Relaxed structures: Ga4P3As

One point defect at a time was put into Ga4P3As: P vacancy (site 2 of 2); Ga vacancy (next to 4 P); P interstitial. The perfect cell has 32 atoms. Its lattice was held, and the atoms relaxed.

A neutral P vacancy (site 2 of 2) in Ga4P3As (Amm2), 32-atom cell, spin-polarized, relaxed in r2SCAN:
{"group": "Cmm2", "cell": {"a": 7.788, "b": 15.571, "c": 11.004}, "sites": [["As", "2a", 0, 0, 0.8755], ["As", "2b", 0, 0.5, 0.8697], ["As", "4e", 0, 0.2367, 0.3685], ["Ga", "4c", 0.25, 0.25, 0.0046], ["Ga", "4c", 0.25, 0.25, 0.4979], ["Ga", "4d", 0.2335, 0.5, 0.5065], ["Ga", "4d", 0.2443, 0.5, 0.0027], ["Ga", "4e", 0, 0.0937, 0.2506], ["Ga", "4e", 0, 0.1276, 0.7486], ["Ga", "4e", 0, 0.3709, 0.7482], ["Ga", "4e", 0, 0.3718, 0.2468], ["P", "2b", 0, 0.5, 0.3717], ["P", "4e", 0, 0.2497, 0.8786], ["P", "8f", 0.2489, 0.1229, 0.1267], ["P", "8f", 0.2493, 0.3731, 0.624]]}

A neutral P vacancy (site 2 of 2) in Ga4P3As (Amm2), 32-atom cell, spin-polarized, relaxed in PBE:
{"group": "Cmm2", "cell": {"a": 7.873, "b": 15.741, "c": 11.122}, "sites": [["As", "2a", 0, 0, 0.8757], ["As", "2b", 0, 0.5, 0.8698], ["As", "4e", 0, 0.237, 0.3686], ["Ga", "4c", 0.25, 0.25, 0.0043], ["Ga", "4c", 0.25, 0.25, 0.4983], ["Ga", "4d", 0.236, 0.5, 0.5054], ["Ga", "4d", 0.2444, 0.5, 0.0032], ["Ga", "4e", 0, 0.0943, 0.2509], ["Ga", "4e", 0, 0.1277, 0.7486], ["Ga", "4e", 0, 0.3708, 0.7478], ["Ga", "4e", 0, 0.3722, 0.2467], ["P", "2b", 0, 0.5, 0.3721], ["P", "4e", 0, 0.2497, 0.8784], ["P", "8f", 0.249, 0.123, 0.1268], ["P", "8f", 0.2496, 0.3732, 0.624]]}

A neutral Ga vacancy (next to 4 P) in Ga4P3As (Amm2), 32-atom cell, spin-polarized, relaxed in r2SCAN:
{"group": "Cmm2", "cell": {"a": 7.788, "b": 15.571, "c": 11.004}, "sites": [["As", "4c", 0.25, 0.25, 0.3736], ["As", "4d", 0.2499, 0, 0.874], ["Ga", "2a", 0, 0, 0.0051], ["Ga", "2a", 0, 0, 0.4971], ["Ga", "2b", 0, 0.5, 0.0051], ["Ga", "4e", 0, 0.2499, 0.9996], ["Ga", "4e", 0, 0.2512, 0.505], ["Ga", "8f", 0.2479, 0.3727, 0.7452], ["Ga", "8f", 0.25, 0.38, 0.2506], ["P", "4c", 0.25, 0.25, 0.8745], ["P", "4d", 0.2458, 0.5, 0.3791], ["P", "4e", 0, 0.1246, 0.6249], ["P", "4e", 0, 0.1251, 0.125], ["P", "4e", 0, 0.375, 0.1254], ["P", "4e", 0, 0.3754, 0.6238]]}

A neutral Ga vacancy (next to 4 P) in Ga4P3As (Amm2), 32-atom cell, spin-polarized, relaxed in PBE:
{"group": "Cmm2", "cell": {"a": 7.873, "b": 15.741, "c": 11.122}, "sites": [["As", "4c", 0.25, 0.25, 0.3745], ["As", "4d", 0.2496, 0.5, 0.8737], ["Ga", "2a", 0, 0, 0.0048], ["Ga", "2a", 0, 0, 0.4975], ["Ga", "2b", 0, 0.5, 0.0057], ["Ga", "4e", 0, 0.2499, 0.9996], ["Ga", "4e", 0, 0.2523, 0.5084], ["Ga", "8f", 0.2444, 0.372, 0.7441], ["Ga", "8f", 0.2496, 0.1198, 0.2508], ["P", "4c", 0.25, 0.25, 0.8748], ["P", "4d", 0.2457, 0.5, 0.379], ["P", "4e", 0, 0.1246, 0.626], ["P", "4e", 0, 0.1251, 0.1249], ["P", "4e", 0, 0.3748, 0.126], ["P", "4e", 0, 0.3796, 0.6198]]}

A neutral P interstitial in Ga4P3As (Amm2), 32-atom cell, relaxed in r2SCAN:
33
Lattice="-7.7878 0 0 3.8939 -7.7857 0 0 0 11.0037" pbc="T T T"
Ga -5.832 -0.027 0.033
Ga -1.938 -0.004 0.037
P -1.939 -2.051 1.193
P 1.955 -5.79 1.271
P -5.832 -1.976 1.324
P -1.939 -5.893 1.39
Ga -3.94 -5.81 2.636
Ga 0.062 -5.81 2.636
Ga -3.806 -1.972 2.575
Ga -0.071 -1.972 2.575
P 0.202 -7.777 3.865
P 3.708 -7.776 3.864
As -3.886 -3.872 4.092
As 0.009 -3.872 4.092
P -5.833 -0.651 4.156
Ga -1.939 -3.921 5.499
Ga -5.832 -3.813 5.523
Ga -1.938 -0.02 5.502
Ga -5.831 -0.074 6.275
P 1.955 -5.829 6.817
P -1.938 -1.983 6.859
P -1.938 -5.725 7.03
P -5.832 -2.153 7.208
Ga -3.956 -5.805 8.247
Ga 0.079 -5.805 8.247
Ga -3.788 -2.056 8.334
Ga -0.089 -2.055 8.334
As -3.874 -0.011 9.619
As -0.003 -0.011 9.619
P -3.869 -3.96 9.66
P -0.008 -3.959 9.66
Ga -5.832 -3.864 10.944
Ga -1.938 -4.04 10.974

A neutral P interstitial in Ga4P3As (Amm2), 32-atom cell, relaxed in PBE:
33
Lattice="-7.8733 0 0 3.9366 -7.8707 0 0 0 11.1217" pbc="T T T"
Ga -5.896 -0.028 0.036
Ga -1.96 0 0.036
P -1.96 -2.07 1.2
P 1.977 -5.857 1.291
P -5.897 -1.992 1.345
P -1.96 -5.955 1.4
Ga -3.843 -1.991 2.595
Ga -0.077 -1.992 2.595
Ga -3.978 -5.875 2.662
Ga 0.058 -5.876 2.663
P 0.184 -7.864 3.908
P 3.769 -7.864 3.907
As -3.928 -3.912 4.133
As 0.009 -3.912 4.133
P -5.898 -0.702 4.206
Ga -1.96 -3.961 5.559
Ga -5.896 -3.842 5.583
Ga -1.96 -0.02 5.559
Ga -5.895 -0.071 6.341
P 1.977 -5.887 6.885
P -1.96 -2.006 6.936
P -1.96 -5.783 7.108
P -5.896 -2.173 7.292
Ga -4.003 -5.867 8.331
Ga 0.083 -5.867 8.331
Ga -3.828 -2.081 8.425
Ga -0.092 -2.08 8.424
As -3.917 -0.01 9.721
As -0.002 -0.01 9.721
P -3.914 -4.004 9.766
P -0.005 -4.004 9.766
Ga -1.96 -4.084 11.089
Ga -5.896 -3.905 11.071
